Crystal record: Li3AuS2 (R32)

Li3AuS2 was modelled from Ag3AuS2 (P1) by replacing Ag by Li.

Method
VASP relaxed the cell in PBEsol, with PBE PAW potentials (Li_sv, S, Au), a 520 eV cutoff, Gaussian smearing of 0.02 eV. A copy was also relaxed with the hybrid HSE06 (VASP), the machine-learned potential MACE-MPA-0 and r2SCAN (VASP).

Computing times, on virtual CPUs of a shared AMD EPYC server
Method | k-points | One run
PBEsol (VASP) | 5×5×5 | 34 s on 1 CPU
r2SCAN (VASP) | 5×5×5 | 2.9 min on 1 CPU
HSE12s (VASP) | 3×3×3 | 88 s on 2 CPUs
HSE06 (VASP) | 3×3×3 | 87 s on 2 CPUs
MACE-MPA-0 | n/a | under 1 s on 1 CPU
One run is the wall time to compute the 6-atom cell from scratch, at fixed geometry with those k-points, plus any analysis of its bands, orbitals and charges, which differs between methods. Semilocal runs correct the energies, forces and stresses of HSE12s (VASP) and HSE06 (VASP) for a coarse k-mesh, and a single run's time leaves them out.

A machine-learned potential finds that this structure, once disturbed, distorts and gains at least 143 meV per atom. The formation energy's elemental references include the S8 molecule. The HSE06 k-mesh is coarse, which can put its gap about 0.05 eV off.

Structure
The crystal is trigonal (R32). Its primitive cell in extended XYZ format, in Å:
6
Lattice="5.0313 -0.5252 -0.3709 0.2998 5.0626 0.0884 0.1526 0.1361 5.0681" pbc="T T T"
S 1.701 1.848 4.451
S 4.28 4.062 1.788
Li 4.656 0.14 -0.21
Li 1.117 3.764 3.271
Li 2.897 2.294 1.185
Au 2.841 0.424 3.075

Stability
At 0 K, PBEsol finds it unstable, with imaginary vibration at the zone centre (down to 102i cm⁻¹).

Properties
Property | PBEsol | HSE06 | MACE-MPA-0 | r2SCAN
Band gap (eV) | 2.74 | 3.87 | n/a | 3.19
Formation energy (eV/atom) | −0.822 | −0.926 | −0.841 | −0.976
Volume per atom (Å³) | 21.68 | 22.11 | 22.73 | 21.93
Harmonic-mean electron mass (m_e) | 0.621 | 0.584 | n/a | 0.602
Mean electronic permittivity | 4.17 | n/a | n/a | n/a
Highest TO phonon at Γ (cm⁻¹) | 482 | n/a | 520 | n/a

In PBEsol the gap is indirect; the valence edge is mainly S p and Au d.